Relaxed structures: TiMo

A uniaxial stress strained TiMo along [010]. Positive strain is tensile. Indices refer to the conventional cell of the ordered crystal (Cmmm). On the cubic axes of the simpler crystal in which Ti and Mo aren't told apart, [010] is of the type <110>. The atoms and the rest of the lattice relaxed, so that the only stress is the imposed one.

TiMo (Cmmm), -0.5% uniaxial strain along [010], relaxed in PBE (VASP):
{"group": "Cmmm", "cell": {"a": 3.179, "b": 4.643, "c": 4.314}, "sites": [["Mo", "2a", 0, 0, 0], ["Ti", "2c", 0, 0.5, 0.5]]}

TiMo (Cmmm), +0.5% uniaxial strain along [010], relaxed in PBE (VASP):
{"group": "Cmmm", "cell": {"a": 3.17, "b": 4.69, "c": 4.296}, "sites": [["Mo", "2a", 0, 0, 0], ["Ti", "2c", 0, 0.5, 0.5]]}

TiMo (Cmmm), +1% uniaxial strain along [010], relaxed in PBE (VASP):
{"group": "Cmmm", "cell": {"a": 3.164, "b": 4.713, "c": 4.288}, "sites": [["Mo", "2a", 0, 0, 0], ["Ti", "2c", 0, 0.5, 0.5]]}

TiMo (Cmmm), +1% uniaxial strain along [010], other dimensions held, relaxed in PBE (VASP):
{"group": "Cmmm", "cell": {"a": 3.174, "b": 4.713, "c": 4.305}, "sites": [["Mo", "2a", 0, 0, 0], ["Ti", "2c", 0, 0.5, 0.5]]}
